Computed properties of Ag2AlGaSe4 (Ama2)

Ag2AlGaSe4 was derived from AgAlTe2 (I-42d) by replacing 50% of the Al by Ga in an ordered pattern, then replacing Te by Se, then rearranging the Al and Ag atoms into a pattern of space group Ama2.

How was it computed?
We optimised the atoms and lattice with plane-wave PBE, keeping the symmetry. For comparison we relaxed it with the machine-learned potential SevenNet-l3i5.

Computing times, on virtual CPUs of a shared Intel Xeon (Granite Rapids) server
Method | k-points | One run
PBE | 5×5×4 | 5.4 min on 2 CPUs
r2SCAN | 5×5×4 | 4.1 min on 2 CPUs
SevenNet-l3i5 | n/a | under 1 s on 1 CPU
One run is the wall time to compute the 16-atom cell from scratch, at fixed geometry with those k-points, plus any analysis of its bands, orbitals and charges, which differs between methods.

Where are the atoms?
The crystal is orthorhombic (Ama2). Its primitive cell in POSCAR format:
Ag2AlGaSe4
1.0
-3.0041 -3.0041 -5.799
3.0041 3.0041 -5.799
5.9385 -5.9385 0
Ga Al Ag Se
2 2 4 8
Direct
0.536 0.4568 0
0.9568 0.036 0.5
0.5057 0.0057 0.25
0.5057 0.0057 0.75
0.0013 0.5013 0.75
0.0078 0.9947 0
0.4947 0.5078 0.5
0.0013 0.5013 0.25
0.3537 0.9038 0.5
0.875 0.3742 0
0.8579 0.884 0.2641
0.384 0.3579 0.7641
0.384 0.3579 0.2359
0.8579 0.884 0.7359
0.4038 0.8537 0
0.8742 0.375 0.5

Al has 4 Se at 2.42 to 2.57 Å; Ga has 4 Se at 2.33 to 2.72 Å; Ag has 4 Se at 2.56 to 2.72 Å.

What does the calculation predict?
Method | Formation energy (eV/atom) | Volume per atom (Å³)
PBE | −0.462 | 25.86
SevenNet-l3i5 | −0.470 | 25.94

It has no band gap in PBE.

What is known of its stability?
At 0 K, SevenNet-l3i5 finds a vibration that is very soft or unstable. In PBE another ordering, of space group I-4, lies 74 meV/atom lower.